Relaxed structures from a DFT study of W on Ga's site in GaSb (F-43m)

They can include metastable forms and reference structures, such as a clean host or a free molecule. Learned potentials proposed many of the starting structures, and made any amorphous part.

A periodic cell (Ga26Sb27W, charge +3), relaxed in r2SCAN+rVV10:
54
Lattice="9.157 0 -9.157 0 9.157 -9.157 9.157 9.157 0" pbc="T T T"
Sb 10.635 10.642 -16.853
Sb 13.731 13.721 -16.766
Sb 16.759 16.76 -16.76
Ga 12.241 9.165 -15.226
Sb 10.683 7.637 -13.725
Sb 7.643 10.668 -13.721
Sb 13.733 10.752 -13.732
Sb 10.707 13.727 -13.737
Sb 16.773 13.731 -13.729
Sb 13.737 16.778 -13.733
Ga 6.106 6.117 -12.203
Ga 9.154 9.157 -12.195
Ga 15.231 9.166 -12.236
Ga 12.186 12.22 -12.174
Sb 10.675 4.611 -10.681
Sb 7.625 7.625 -10.685
Sb 13.725 7.634 -10.685
Sb 4.596 10.674 -10.68
Sb 10.677 10.66 -10.678
Sb 7.631 13.692 -10.681
Sb 13.74 13.728 -10.69
Sb 10.717 16.772 -10.693
Sb 16.828 10.667 -10.643
Ga 9.151 6.132 -9.157
Ga 6.116 9.165 -9.159
Ga 12.194 9.155 -9.155
Ga 9.157 12.19 -9.157
W 9.145 18.233 -9.161
Ga 6.078 3.091 -9.103
Ga 3.085 6.079 -9.095
Sb 7.634 4.605 -7.633
Sb 4.593 7.64 -7.626
Sb 10.683 7.617 -7.629
Sb 7.634 10.664 -7.634
Sb 13.715 10.664 -7.641
Sb 10.681 13.691 -7.634
Ga 6.073 0.051 -6.074
Ga 3.071 3.061 -6.09
Ga 9.112 3.103 -6.072
Ga 0.057 6.075 -6.075
Ga 6.1 6.12 -6.091
Ga 12.211 6.121 -6.106
Ga 9.159 9.157 -6.119
Ga 6.134 12.219 -6.124
Sb 4.576 4.584 -4.58
Sb 7.631 7.637 -4.585
Sb 10.675 10.666 -4.599
Ga 3.085 0.053 -3.085
Ga 0.054 3.095 -3.085
Ga 6.095 3.069 -3.075
Ga 3.06 6.12 -3.059
Ga 9.109 6.082 -3.076
Ga 3.081 3.105 -0.052
Ga 6.075 6.078 -0.048

A periodic cell (Ga26Sb27W, charge +3, atomic moments summing to 1.7 μB), relaxed in r2SCAN+rVV10:
54
Lattice="9.157 0 -9.157 0 9.157 -9.157 9.157 9.157 0" pbc="T T T"
Sb 10.668 10.685 -16.81
Sb 13.731 13.709 -16.783
Sb 16.749 16.74 -16.748
Ga 12.222 9.189 -15.25
Sb 10.685 7.633 -13.734
Sb 7.624 10.684 -13.735
Sb 13.735 10.709 -13.736
Sb 10.689 13.71 -13.741
Sb 16.785 13.714 -13.728
Sb 13.737 16.776 -13.733
Ga 6.105 6.109 -12.208
Ga 12.212 6.132 -12.212
Ga 9.143 9.181 -12.214
Ga 15.246 9.185 -12.223
Ga 12.195 12.227 -12.19
Sb 10.685 4.592 -10.687
Sb 7.625 7.613 -10.688
Sb 13.731 7.629 -10.685
Sb 4.582 10.684 -10.691
Sb 10.677 10.652 -10.678
Sb 16.789 10.7 -10.673
Sb 7.633 13.707 -10.685
Sb 13.74 13.713 -10.683
Sb 10.731 16.741 -10.715
Ga 9.156 6.131 -9.157
Ga 6.1 9.182 -9.17
Ga 9.158 12.219 -9.155
W 9.147 18.234 -9.166
Ga 6.095 3.079 -9.118
Ga 3.084 6.083 -9.116
Ga 12.212 9.18 -9.142
Sb 7.629 4.591 -7.626
Sb 4.583 7.632 -7.626
Sb 10.688 7.607 -7.625
Sb 7.637 10.652 -7.635
Sb 13.729 10.679 -7.619
Sb 10.683 13.707 -7.626
Ga 6.083 0.026 -6.081
Ga 3.06 3.068 -6.094
Ga 9.132 3.079 -6.1
Ga 0.033 6.085 -6.074
Ga 6.105 6.132 -6.099
Ga 12.213 6.113 -6.1
Ga 9.173 9.18 -6.099
Ga 6.125 12.227 -6.117
Sb 4.578 4.581 -4.579
Sb 7.631 7.63 -4.58
Sb 10.69 10.682 -4.578
Ga 3.077 0.027 -3.073
Ga 0.03 3.078 -3.057
Ga 6.098 3.074 -3.061
Ga 9.133 6.09 -3.077
Ga 3.058 3.082 -0.03
Ga 6.076 6.086 -0.03

A periodic cell (Ga26Sb27W, charge -1), relaxed in r2SCAN+rVV10:
54
Lattice="9.157 0 -9.157 0 9.157 -9.157 9.157 9.157 0" pbc="T T T"
Sb 10.66 10.688 -16.807
Sb 13.731 13.743 -16.791
Sb 16.811 16.801 -16.839
Ga 12.207 9.184 -15.265
Ga 15.264 12.221 -15.268
Ga 12.216 15.271 -15.255
Ga 18.299 15.27 -15.278
Sb 7.619 10.694 -13.752
Sb 10.677 7.643 -13.749
Sb 13.728 10.713 -13.742
Sb 10.68 13.745 -13.739
Sb 16.781 13.752 -13.744
Sb 13.73 16.825 -13.74
Ga 12.199 6.119 -12.218
Ga 9.147 9.166 -12.224
Ga 15.249 9.181 -12.221
Ga 12.2 12.221 -12.209
Ga 18.297 12.224 -12.221
Ga 15.247 15.276 -12.223
Ga 12.183 18.298 -12.196
Sb 10.68 4.588 -10.695
Sb 7.627 7.639 -10.688
Sb 13.733 7.636 -10.695
Sb 4.565 10.692 -10.693
Sb 10.679 10.684 -10.687
Sb 16.792 10.685 -10.676
Sb 7.619 13.73 -10.694
Sb 13.726 13.75 -10.689
Sb 10.631 16.8 -10.659
Ga 12.208 3.066 -9.157
Ga 9.152 6.106 -9.162
Ga 6.092 9.164 -9.166
Ga 12.214 9.158 -9.158
W 18.307 9.161 -9.165
Ga 9.152 12.212 -9.161
Ga 15.247 12.224 -9.17
Ga 12.192 15.271 -9.17
Sb 7.617 4.589 -7.634
Sb 4.566 7.642 -7.636
Sb 10.678 7.635 -7.633
Sb 7.627 10.683 -7.634
Sb 13.735 10.692 -7.634
Sb 10.68 13.738 -7.634
Ga 9.158 3.069 -6.106
Ga 6.095 6.118 -6.113
Ga 15.273 9.141 -6.13
Ga 9.156 9.16 -6.096
Ga 12.204 12.21 -6.109
Sb 4.571 4.586 -4.584
Sb 7.618 7.636 -4.58
Sb 10.68 10.693 -4.575
Ga 6.095 3.05 -3.061
Ga 9.153 6.1 -3.056
Ga 6.101 6.101 -0.004

A periodic cell (Ga26Sb27W, charge -1, atomic moments summing to 1.5 μB), relaxed in r2SCAN+rVV10:
54
Lattice="9.157 0 -9.157 0 9.157 -9.157 9.157 9.157 0" pbc="T T T"
Ga 15.276 15.265 -18.301
Sb 16.897 16.798 -16.891
Sb 13.736 13.748 -16.782
Sb 10.745 10.697 -16.698
Ga 15.313 18.248 -15.316
Ga 9.159 12.227 -15.222
Ga 12.226 15.273 -15.247
Sb 7.616 10.672 -13.751
Sb 10.685 7.627 -13.733
Sb 13.731 10.708 -13.736
Sb 16.781 13.748 -13.741
Sb 10.694 13.756 -13.726
Sb 13.736 16.83 -13.734
Ga 12.21 6.1 -12.2
Ga 9.155 9.16 -12.216
Ga 6.097 12.187 -12.213
Ga 12.208 12.216 -12.204
Ga 9.155 15.261 -12.201
Ga 15.248 15.271 -12.222
Ga 12.152 18.247 -12.158
Sb 16.747 10.662 -10.753
Sb 10.685 4.566 -10.679
Sb 7.631 7.63 -10.683
Sb 13.739 7.628 -10.681
Sb 4.559 10.669 -10.696
Sb 10.682 10.683 -10.682
Sb 7.612 13.729 -10.697
Sb 13.738 13.745 -10.684
Sb 10.563 16.801 -10.586
Ga 9.158 6.097 -9.155
Ga 6.097 9.158 -9.159
Ga 12.217 9.159 -9.153
Ga 9.154 12.219 -9.159
Ga 15.25 12.197 -9.167
Ga 12.191 15.27 -9.169
W 9.17 0.144 -9.141
Ga 3.075 12.206 -9.147
Sb 7.63 4.564 -7.634
Sb 4.576 7.625 -7.632
Sb 10.682 7.631 -7.63
Sb 7.63 10.683 -7.633
Sb 13.751 10.673 -7.62
Sb 10.694 13.73 -7.623
Ga 6.108 6.098 -6.11
Ga 3.096 9.144 -6.062
Ga 9.158 9.16 -6.096
Ga 6.104 12.214 -6.109
Ga 12.214 12.193 -6.101
Ga 9.159 15.262 -6.114
Sb 4.578 4.574 -4.579
Sb 7.626 7.629 -4.578
Sb 10.695 10.674 -4.565
Ga 6.061 9.153 -3.094
Ga 9.158 12.217 -3.077

A periodic cell (Ga26Sb27W, charge -3), relaxed in r2SCAN+rVV10:
54
Lattice="9.157 0 -9.157 0 9.157 -9.157 9.157 9.157 0" pbc="T T T"
Ga 12.239 12.215 -18.276
Ga 15.318 15.303 -18.266
Sb 16.939 16.938 -16.993
Sb 13.75 13.774 -16.789
Sb 10.833 10.714 -16.617
Ga 18.213 15.288 -15.36
Ga 15.237 12.211 -15.262
Ga 15.32 18.242 -15.349
Ga 9.188 12.225 -15.218
Ga 12.231 15.271 -15.24
Sb 10.647 7.57 -13.761
Sb 7.615 10.671 -13.76
Sb 13.725 10.679 -13.741
Sb 16.777 13.742 -13.749
Sb 10.692 13.772 -13.713
Sb 13.735 16.862 -13.739
Ga 9.155 9.143 -12.232
Ga 18.22 12.138 -12.227
Ga 6.094 12.175 -12.209
Ga 12.215 12.216 -12.222
Ga 15.22 15.25 -12.244
Ga 9.199 15.3 -12.16
Ga 12.12 18.243 -12.162
Sb 10.651 4.502 -10.7
Sb 7.618 7.61 -10.695
Sb 13.733 7.586 -10.704
Sb 16.783 10.513 -10.71
Sb 4.544 10.664 -10.694
Sb 10.678 10.676 -10.693
Sb 7.602 13.748 -10.711
Sb 13.728 13.745 -10.674
Sb 10.474 16.938 -10.548
Ga 15.26 12.126 -9.257
Ga 12.101 15.293 -9.259
Ga 9.141 6.05 -9.171
Ga 6.078 9.139 -9.159
Ga 12.217 9.132 -9.172
Ga 9.138 12.224 -9.173
W 9.253 0.268 -9.068
Sb 7.611 4.501 -7.66
Sb 4.545 7.571 -7.666
Sb 10.665 7.604 -7.645
Sb 7.617 10.672 -7.637
Sb 13.741 10.671 -7.643
Sb 10.675 13.742 -7.637
Ga 6.099 6.056 -6.146
Ga 9.139 9.133 -6.093
Ga 12.186 12.183 -6.141
Ga 3.106 9.071 -6.046
Sb 4.559 4.548 -4.594
Sb 7.603 7.584 -4.583
Sb 10.677 10.679 -4.583
Ga 3.013 6.059 -3.05
Ga 6.056 9.14 -3.1

A periodic cell (Ga26Sb27W, charge -2, atomic moments summing to 0.7 μB), relaxed in r2SCAN+rVV10:
54
Lattice="9.157 0 -9.157 0 9.157 -9.157 9.157 9.157 0" pbc="T T T"
Ga 12.211 12.211 -18.287
Ga 15.281 15.276 -18.29
Sb 16.877 16.847 -16.905
Sb 13.731 13.754 -16.791
Sb 10.727 10.686 -16.716
Ga 15.252 12.223 -15.264
Ga 18.271 15.276 -15.301
Ga 15.293 18.255 -15.318
Ga 9.172 12.226 -15.239
Ga 12.224 15.274 -15.247
Sb 7.606 10.684 -13.761
Sb 10.667 7.62 -13.749
Sb 13.726 10.706 -13.739
Sb 10.683 13.764 -13.73
Sb 16.78 13.753 -13.739
Sb 13.721 16.847 -13.731
Ga 12.193 6.102 -12.205
Ga 9.146 9.166 -12.23
Ga 15.224 9.16 -12.244
Ga 6.09 12.187 -12.208
Ga 12.204 12.225 -12.214
Ga 18.266 12.195 -12.214
Ga 9.177 15.276 -12.183
Ga 15.235 15.274 -12.229
Ga 12.136 18.255 -12.158
Sb 10.67 4.562 -10.689
Sb 7.625 7.636 -10.688
Sb 13.737 7.625 -10.688
Sb 16.753 10.627 -10.71
Sb 4.543 10.678 -10.692
Sb 10.677 10.683 -10.687
Sb 7.606 13.738 -10.701
Sb 13.72 13.76 -10.682
Sb 10.538 16.855 -10.578
Ga 9.147 6.093 -9.157
Ga 6.083 9.161 -9.161
Ga 12.216 9.158 -9.158
Ga 9.146 12.223 -9.164
Ga 15.243 12.198 -9.202
Ga 12.15 15.283 -9.197
W 9.168 0.136 -9.127
Sb 7.614 4.56 -7.637
Sb 4.555 7.62 -7.642
Sb 10.675 7.632 -7.632
Sb 7.624 10.683 -7.633
Sb 13.74 10.687 -7.629
Sb 10.681 13.736 -7.624
Ga 6.1 6.105 -6.119
Ga 3.08 9.149 -6.07
Ga 9.15 9.158 -6.089
Ga 12.2 12.196 -6.106
Sb 4.572 4.576 -4.58
Sb 7.618 7.621 -4.573
Sb 10.679 10.687 -4.563

A periodic cell (Ga26Sb27W, charge -2, atomic moments summing to 2.2 μB), relaxed in r2SCAN+rVV10:
54
Lattice="9.157 0 -9.157 0 9.157 -9.157 9.157 9.157 0" pbc="T T T"
Ga 12.233 12.232 -18.288
Sb 16.937 16.767 -16.936
Sb 13.733 13.771 -16.773
Sb 10.721 10.736 -16.735
Ga 15.347 18.223 -15.366
Ga 12.213 9.183 -15.255
Ga 15.245 12.215 -15.261
Ga 9.179 12.241 -15.23
Ga 12.237 15.294 -15.234
Sb 10.679 7.628 -13.754
Sb 7.615 10.678 -13.778
Sb 16.753 13.779 -13.753
Sb 13.732 10.689 -13.739
Sb 10.7 13.772 -13.733
Sb 13.728 16.897 -13.742
Ga 18.279 12.249 -12.256
Ga 12.199 6.109 -12.203
Ga 9.148 9.164 -12.232
Ga 15.25 9.179 -12.221
Ga 6.086 12.171 -12.223
Ga 12.212 12.214 -12.225
Ga 9.164 15.253 -12.196
Ga 15.218 15.297 -12.248
Ga 12.099 18.224 -12.128
Sb 16.737 10.743 -10.751
Sb 10.677 4.566 -10.687
Sb 7.622 7.633 -10.694
Sb 13.748 7.628 -10.685
Sb 4.532 10.674 -10.697
Sb 10.681 10.685 -10.691
Sb 7.597 13.725 -10.713
Sb 13.72 13.773 -10.71
Sb 10.522 16.768 -10.546
W 9.148 0.157 -9.165
Ga 9.151 6.098 -9.162
Ga 6.082 9.162 -9.167
Ga 12.219 9.16 -9.162
Ga 9.147 12.226 -9.167
Ga 15.225 12.238 -9.194
Ga 12.176 15.259 -9.18
Ga 6.124 15.259 -9.139
Sb 7.623 4.566 -7.636
Sb 4.552 7.629 -7.64
Sb 10.68 7.633 -7.633
Sb 7.621 10.686 -7.636
Sb 13.762 10.679 -7.636
Sb 10.696 13.722 -7.617
Ga 6.103 6.111 -6.119
Ga 9.151 9.161 -6.096
Ga 12.215 12.177 -6.102
Ga 9.142 15.256 -6.128
Sb 4.574 4.577 -4.583
Sb 7.625 7.628 -4.571
Sb 10.677 10.684 -4.555

A periodic cell (Ga26Sb27W, atomic moments summing to 0.9 μB), relaxed in r2SCAN+rVV10:
54
Lattice="9.157 0 -9.157 0 9.157 -9.157 9.157 9.157 0" pbc="T T T"
Sb 10.638 10.668 -16.784
Sb 13.715 13.724 -16.788
Sb 16.787 16.756 -16.774
Ga 12.226 9.177 -15.252
Sb 10.698 7.645 -13.729
Sb 7.628 10.684 -13.734
Sb 13.736 10.725 -13.734
Sb 10.688 13.739 -13.732
Sb 16.782 13.739 -13.737
Sb 13.736 16.791 -13.736
Ga 6.103 6.107 -12.207
Ga 9.158 9.157 -12.209
Ga 15.247 9.176 -12.216
Ga 12.205 12.22 -12.194
Sb 10.693 4.588 -10.681
Sb 7.633 7.632 -10.683
Sb 13.735 7.638 -10.683
Sb 4.579 10.689 -10.682
Sb 10.682 10.685 -10.68
Sb 16.836 10.673 -10.689
Sb 7.624 13.732 -10.681
Sb 13.751 13.729 -10.677
Sb 10.685 16.767 -10.693
Ga 6.115 3.043 -9.157
Ga 3.07 6.098 -9.15
Ga 9.157 6.102 -9.156
Ga 15.242 6.09 -9.157
Ga 6.105 9.155 -9.16
Ga 12.209 9.155 -9.153
Ga 3.042 12.198 -9.155
Ga 9.157 12.209 -9.155
W 9.151 18.255 -9.155
Sb 7.622 4.586 -7.631
Sb 4.581 7.639 -7.627
Sb 10.679 7.632 -7.631
Sb 7.63 10.683 -7.633
Sb 13.734 10.689 -7.633
Sb 10.689 13.733 -7.632
Ga 6.098 0.009 -6.104
Ga 3.054 3.055 -6.101
Ga 9.135 3.077 -6.085
Ga 0.035 6.091 -6.079
Ga 6.1 6.11 -6.102
Ga 12.21 6.107 -6.104
Ga 9.156 9.156 -6.103
Ga 6.111 12.218 -6.117
Sb 4.578 4.58 -4.579
Sb 7.619 7.643 -4.581
Sb 10.685 10.683 -4.581
Ga 3.061 0.009 -3.054
Ga 0.029 3.08 -3.071
Ga 6.105 3.055 -3.054
Ga 3.062 6.111 -3.051
Ga 9.13 6.092 -3.07

A periodic cell (Ga26Sb27W, atomic moments summing to 2.3 μB), relaxed in r2SCAN+rVV10:
54
Lattice="9.157 0 -9.157 0 9.157 -9.157 9.157 9.157 0" pbc="T T T"
Sb 13.732 13.738 -16.783
Sb 16.786 16.792 -16.799
Sb 10.743 10.661 -16.72
Ga 9.162 6.111 -15.251
Ga 9.164 12.213 -15.244
Sb 10.689 7.63 -13.727
Sb 7.634 10.688 -13.727
Sb 13.733 10.72 -13.738
Sb 10.69 13.739 -13.736
Sb 16.784 13.736 -13.734
Sb 13.735 16.786 -13.735
Ga 6.107 6.105 -12.205
Ga 9.161 9.154 -12.205
Ga 12.204 12.217 -12.203
Sb 10.678 4.562 -10.678
Sb 7.634 7.63 -10.68
Sb 13.728 7.631 -10.69
Sb 16.739 10.631 -10.734
Sb 4.584 10.686 -10.679
Sb 10.682 10.688 -10.681
Sb 7.632 13.745 -10.683
Sb 13.738 13.736 -10.684
Sb 10.672 16.789 -10.686
Ga 9.158 6.094 -9.155
Ga 15.25 6.105 -9.163
Ga 6.108 9.154 -9.153
Ga 12.207 9.153 -9.16
Ga 9.156 12.214 -9.157
Ga 15.259 12.203 -9.158
W 9.169 0.048 -9.147
Ga 3.059 6.11 -9.147
Ga 3.064 12.209 -9.15
Sb 7.636 4.562 -7.633
Sb 4.586 7.631 -7.624
Sb 10.679 7.63 -7.634
Sb 7.631 10.687 -7.632
Sb 13.729 10.686 -7.634
Sb 10.681 13.743 -7.631
Ga 6.1 0.024 -6.097
Ga 3.051 3.061 -6.106
Ga 6.111 6.093 -6.109
Ga 12.208 6.105 -6.107
Ga 9.153 9.153 -6.106
Ga 6.109 12.217 -6.111
Ga 3.104 9.143 -6.05
Sb 4.578 4.579 -4.578
Sb 7.623 7.631 -4.585
Sb 10.68 10.688 -4.586
Ga 3.057 0.024 -3.058
Ga 9.153 6.104 -3.068
Ga 6.051 9.148 -3.107
Ga 9.153 12.204 -3.058
Ga 6.108 3.06 -3.047
Ga 3.048 6.093 -3.044

A periodic cell (Ga26Sb27W, charge -1), relaxed in r2SCAN+rVV10:
54
Lattice="9.157 0 -9.157 0 9.157 -9.157 9.157 9.157 0" pbc="T T T"
Ga 12.04 12.059 -18.28
Ga 14.887 14.885 -17.859
Sb 10.366 10.403 -17.072
Sb 16.672 16.653 -17.09
Sb 13.385 13.4 -16.433
Ga 12.141 9.271 -15.358
Ga 9.18 12.121 -15.363
Ga 18.287 15.344 -15.344
Ga 15.297 12.124 -15.111
Ga 12.099 15.291 -15.107
Sb 10.721 7.658 -13.769
Sb 7.636 10.691 -13.755
Sb 10.617 13.677 -13.666
Sb 16.827 13.767 -13.721
Sb 13.741 16.83 -13.714
Sb 13.772 10.559 -13.63
Ga 9.202 3.066 -12.154
Ga 6.134 6.136 -12.203
Ga 12.324 6.22 -12.179
Ga 9.204 9.183 -12.235
Ga 12.268 12.202 -12.172
Ga 6.21 12.327 -12.181
Sb 10.769 4.64 -10.683
Sb 7.673 7.674 -10.682
Sb 10.707 10.701 -10.66
Sb 4.64 10.782 -10.663
Sb 13.78 13.757 -10.678
Sb 13.983 7.498 -10.471
Sb 7.466 13.963 -10.454
Sb 17.225 10.574 -10.351
Sb 10.587 17.137 -10.419
Ga 9.194 6.119 -9.16
Ga 6.123 9.183 -9.153
Ga 12.342 9.17 -9.175
Ga 15.361 12.15 -9.235
Ga 9.169 12.32 -9.18
Ga 12.183 15.336 -9.225
Sb 7.654 4.585 -7.655
Sb 10.756 7.656 -7.662
Sb 7.652 10.754 -7.656
Sb 4.576 7.673 -7.643
Sb 13.79 10.743 -7.635
Sb 10.722 13.798 -7.638
Ga 15.314 9.12 -6.208
Ga 9.276 9.276 -6.181
Ga 3.12 3.139 -6.123
Ga 6.125 6.14 -6.136
Sb 7.73 7.715 -4.721
Sb 4.634 4.641 -4.566
Sb 10.747 10.775 -4.591
Ga 9.262 6.221 -3.089
Ga 3.064 0.101 -2.995
Ga 6.38 9.292 -2.989
W 7.872 7.727 -1.619

A periodic cell (Ga63Sb64W, charge +1, atomic moments summing to 1.7 μB), relaxed in r2SCAN+rVV10:
128
Lattice="-12.2093 0 12.2093 0 12.2093 12.2093 -12.2093 12.2093 0" pbc="T T T"
Ga -3.067 3.069 0.025
Ga -6.104 6.104 0.011
Ga -9.136 9.143 0.028
Ga -3.073 0.036 3.071
Ga -6.111 3.065 3.062
Ga -0.022 3.071 3.067
Ga -9.151 6.103 3.059
Ga -3.06 6.114 3.062
Ga -12.186 9.141 3.072
Ga -6.098 9.153 3.062
Ga -9.143 12.202 3.066
Sb -4.579 4.584 4.582
Sb -7.629 7.633 4.581
Sb -10.679 10.688 4.588
Sb -13.731 13.739 4.591
Ga -6.105 0.013 6.106
Ga -9.151 3.063 6.1
Ga -3.057 3.063 6.11
Ga -12.199 6.103 6.107
Ga -6.104 6.109 6.106
Ga -0.012 6.104 6.105
Ga -15.257 9.161 6.113
Ga -9.15 9.153 6.109
Ga -3.058 9.154 6.102
Ga -12.207 12.207 6.115
Ga -6.104 12.2 6.106
Ga -9.159 15.262 6.11
Sb -7.628 4.584 7.629
Sb -10.685 7.637 7.634
Sb -4.578 7.634 7.632
Sb -13.735 10.687 7.636
Sb -7.634 10.687 7.635
Sb -16.784 13.736 7.633
Sb -10.682 13.74 7.635
Sb -13.735 16.788 7.636
Ga -9.137 0.037 9.139
Ga -12.19 3.067 9.146
Ga -6.097 3.064 9.149
Ga -9.149 6.114 9.148
Ga -0.024 9.141 9.137
Ga -3.062 12.2 9.147
Ga -15.26 6.109 9.159
Ga -3.057 6.104 9.152
Ga -18.307 9.161 9.162
Ga -12.208 9.161 9.162
Ga -6.109 9.154 9.15
Ga -15.257 12.211 9.162
Ga -9.159 12.21 9.161
Ga -12.21 15.259 9.161
Ga -6.108 15.26 9.16
Ga -9.161 18.31 9.163
Sb -10.683 4.594 10.681
Sb -13.736 7.636 10.683
Sb -7.633 7.637 10.685
Sb -16.783 10.686 10.684
Sb -10.683 10.688 10.685
Sb -4.588 10.689 10.68
Sb -19.823 13.741 10.687
Sb -13.733 13.737 10.685
Sb -7.633 13.74 10.683
Sb -16.783 16.788 10.684
Sb -10.682 16.786 10.684
Sb -13.733 19.831 10.684
Ga -9.14 3.073 12.184
Ga -12.209 6.116 12.21
Ga -6.104 6.104 12.197
Ga -3.072 9.141 12.181
Ga -15.256 9.161 12.211
Ga -9.161 9.161 12.21
Ga -18.301 12.208 12.213
Ga -12.209 12.21 12.21
Ga -6.115 12.208 12.208
Ga -15.257 15.26 12.209
Ga -9.159 15.259 12.212
Ga -12.208 18.303 12.21
W -12.203 24.374 12.216
Sb -13.736 4.594 13.737
Sb -16.785 7.637 13.734
Sb -10.682 7.636 13.737
Sb -19.827 10.69 13.743
Sb -13.734 10.688 13.735
Sb -7.635 10.687 13.736
Sb -22.905 13.735 13.719
Sb -16.783 13.74 13.737
Sb -10.684 13.737 13.735
Sb -4.594 13.742 13.735
Sb -19.837 16.793 13.742
Sb -13.734 16.786 13.737
Sb -7.634 16.788 13.736
Sb -16.792 19.838 13.74
Sb -10.683 19.831 13.736
Sb -13.756 22.883 13.753
Ga -9.158 6.111 15.262
Ga -12.209 9.161 15.259
Ga -6.111 9.161 15.258
Ga -15.257 12.21 15.26
Ga -9.16 12.211 15.259
Ga -18.309 15.261 15.26
Ga -12.207 15.259 15.26
Ga -15.255 18.31 15.258
Sb -13.733 7.637 16.786
Sb -16.783 10.687 16.786
Sb -10.683 10.687 16.785
Sb -19.836 13.746 16.793
Sb -13.735 13.74 16.786
Sb -7.633 13.737 16.787
Sb -22.888 16.793 16.791
Sb -16.788 16.792 16.79
Sb -10.683 16.788 16.785
Sb -19.84 19.843 16.788
Sb -13.739 19.838 16.793
Sb -16.79 22.89 16.791
Ga -9.16 9.161 18.307
Ga -12.21 12.207 18.305
Ga -15.259 15.26 18.311
Ga -18.313 18.317 18.315
Sb -13.738 10.688 19.832
Sb -16.789 13.743 19.84
Sb -10.686 13.741 19.829
Sb -19.838 16.792 19.84
Sb -13.739 16.79 19.84
Sb -22.887 19.837 19.835
Sb -16.787 19.842 19.842
Sb -19.838 22.89 19.839
Sb -13.716 13.725 22.918
Sb -16.788 16.791 22.889
Sb -19.835 19.839 22.89
Sb -22.873 22.882 22.874

A periodic cell (Ga63Sb64W, charge -2, atomic moments summing to 0.6 μB), relaxed in r2SCAN+rVV10:
128
Lattice="-12.2093 0 12.2093 0 12.2093 12.2093 -12.2093 12.2093 0" pbc="T T T"
Ga -9.124 12.206 3.089
Ga -12.19 15.241 3.056
Sb -4.578 4.574 4.575
Sb -7.637 7.631 4.575
Sb -10.69 10.675 4.565
Sb -13.747 13.731 4.569
Ga -6.108 6.101 6.103
Ga -9.17 9.163 6.099
Ga -12.213 12.206 6.086
Ga -15.255 15.249 6.1
Sb -7.635 4.573 7.633
Sb -10.685 7.627 7.63
Sb -4.579 7.63 7.632
Sb -13.739 10.683 7.625
Sb -7.63 10.684 7.627
Sb -16.793 13.738 7.63
Sb -10.689 13.733 7.624
Sb -13.738 16.793 7.626
Ga -3.083 12.201 9.127
Ga -9.171 6.09 9.168
Ga -12.215 9.153 9.153
Ga -6.103 9.162 9.165
Ga -15.267 12.204 9.153
Ga -9.157 12.212 9.152
Ga -18.325 15.247 9.17
Ga -12.208 15.264 9.153
Ga -15.255 18.315 9.167
Sb -10.684 4.556 10.688
Sb -13.735 7.627 10.685
Sb -7.631 7.626 10.683
Sb -16.795 10.684 10.683
Sb -10.683 10.683 10.681
Sb -4.572 10.674 10.689
Sb -19.858 13.731 10.679
Sb -13.738 13.737 10.682
Sb -7.629 13.733 10.685
Sb -16.795 16.791 10.683
Sb -10.687 16.793 10.684
Sb -13.742 19.852 10.681
W -12.225 0.122 12.201
Ga -12.212 6.084 12.209
Ga -15.267 9.154 12.205
Ga -9.157 9.151 12.212
Ga -18.336 12.205 12.209
Ga -12.211 12.208 12.209
Ga -6.094 12.206 12.21
Ga -21.372 15.238 12.241
Ga -3.062 15.247 12.191
Ga -15.268 15.262 12.213
Ga -9.157 15.264 12.205
Ga -18.31 18.317 12.222
Ga -12.213 18.329 12.208
Ga -15.231 21.386 12.247
Sb -13.735 4.559 13.736
Sb -16.791 7.628 13.736
Sb -10.688 7.626 13.732
Sb -19.859 10.674 13.731
Sb -13.738 10.683 13.737
Sb -7.63 10.682 13.736
Sb -16.798 13.733 13.732
Sb -10.684 13.737 13.736
Sb -4.575 13.731 13.743
Sb -19.843 16.794 13.727
Sb -13.737 16.792 13.733
Sb -7.63 16.793 13.734
Sb -16.789 19.846 13.735
Sb -10.685 19.852 13.736
Sb -13.645 22.967 13.658
Sb -22.871 13.683 13.77
Ga -9.172 18.316 15.249
Ga -12.249 21.377 15.238
Ga -15.238 24.375 15.233
Ga -15.253 6.091 15.25
Ga -18.323 9.164 15.251
Ga -12.208 9.152 15.264
Ga -15.268 12.212 15.263
Ga -9.156 12.204 15.265
Ga -18.32 15.267 15.263
Ga -12.215 15.264 15.264
Ga -6.104 15.251 15.251
Ga -21.365 18.31 15.267
Ga -15.268 18.316 15.266
Ga -18.31 21.361 15.27
Sb -13.737 7.627 16.789
Sb -16.793 10.684 16.79
Sb -10.685 10.683 16.791
Sb -19.821 13.741 16.809
Sb -13.735 13.733 16.791
Sb -7.631 13.737 16.79
Sb -22.906 16.796 16.789
Sb -16.788 16.789 16.787
Sb -10.687 16.792 16.791
Sb -19.842 19.841 16.789
Sb -13.741 19.841 16.791
Sb -16.793 22.908 16.788
Ga -15.256 9.162 18.317
Ga -18.311 12.221 18.319
Ga -12.211 12.206 18.328
Ga -21.369 15.267 18.309
Ga -15.264 15.265 18.317
Ga -9.17 15.251 18.317
Ga -24.408 18.32 18.322
Ga -18.315 18.312 18.314
Ga -12.225 18.316 18.311
Ga -21.36 21.362 18.32
Ga -15.274 21.36 18.307
Ga -18.318 24.41 18.316
Sb -13.732 10.673 19.849
Sb -16.799 13.741 19.832
Sb -10.678 13.731 19.846
Sb -19.844 16.788 19.841
Sb -13.733 16.794 19.839
Sb -22.895 19.847 19.841
Sb -16.79 19.841 19.841
Sb -19.845 22.909 19.842
Ga -12.23 15.249 21.358
Ga -18.312 15.267 21.366
Ga -21.364 18.317 21.361
Ga -15.268 18.309 21.362
Ga -24.385 21.385 21.399
Ga -18.323 21.362 21.357
Ga -21.402 24.375 21.397
Sb -13.777 13.717 22.851
Sb -16.791 16.794 22.899
Sb -19.839 19.841 22.89
Sb -22.98 22.967 22.988
Ga -18.32 18.317 24.406
Ga -21.396 21.378 24.38
